Crystal record: CrCuAlSb (P21)

This crystal was derived from CrMnAlSb (P21; itself made from MnSi by substitution) by replacing Mn by Cu.

How was it computed?
PBE: plane-wave DFT, gave the structure
MACE-MPA-0: machine-learned potential, relaxed for itself
r2SCAN: meta-GGA DFT, at the PBE geometry

Computing times, on virtual CPUs of a shared Intel Xeon (Granite Rapids) server
Method | k-points | One run
PBE | 7×7×7 | 1.8 min on 6 CPUs
r2SCAN | 7×7×7 | 2.2 min on 6 CPUs
MACE-MPA-0 | n/a | under 1 s on 1 CPU
One run is the wall time to compute the 8-atom cell from scratch, at fixed geometry with those k-points, plus any analysis of its bands, orbitals and charges, which differs between methods.

The density of states is a broadened average over interpolated bands, and can be 20% or more from the value at the Fermi level itself. Bulk CrCuAlSb was computed with parallel spins. At its relaxed geometry under PBE, the lower of two antiparallel starts ends about 50 meV per magnetic atom lower, so the moment, gap and stability given are not the ground state's.

Where are the atoms?
The crystal is monoclinic (P21). Its primitive cell in extended XYZ format, in Å:
8
Lattice="4.9956 0 0.0415 0 5.1781 0 0.0405 0 4.9271" pbc="T T T"
Al 4.158 0.783 1.979
Al 0.879 3.372 2.99
Cr 1.721 0.71 3.059
Cr 3.315 3.299 1.91
Cu 0.882 4.448 0.743
Cu 4.154 1.859 4.226
Sb 3.498 4.415 4.412
Sb 1.538 1.826 0.557

What does the calculation predict?
Property | PBE | MACE-MPA-0 | r2SCAN
Formation energy (eV/atom) | 0.159 | 0.149 | n/a
Spin moment per atom (μB) | 0.43 | n/a | 0.68
Volume per atom (Å³) | 15.93 | 16.35 | n/a
Bulk modulus (GPa) | n/a | 72 | n/a
Density of states at E_F (states/eV per atom) | 0.55 | n/a | 0.47

It has no band gap in PBE, and the states at the Fermi level are mainly Cr d.

What is known of its stability?
At 0 K, MACE-MPA-0 finds no imaginary vibration in a supercell of 64 atoms. In PBE it is unstable against its elements.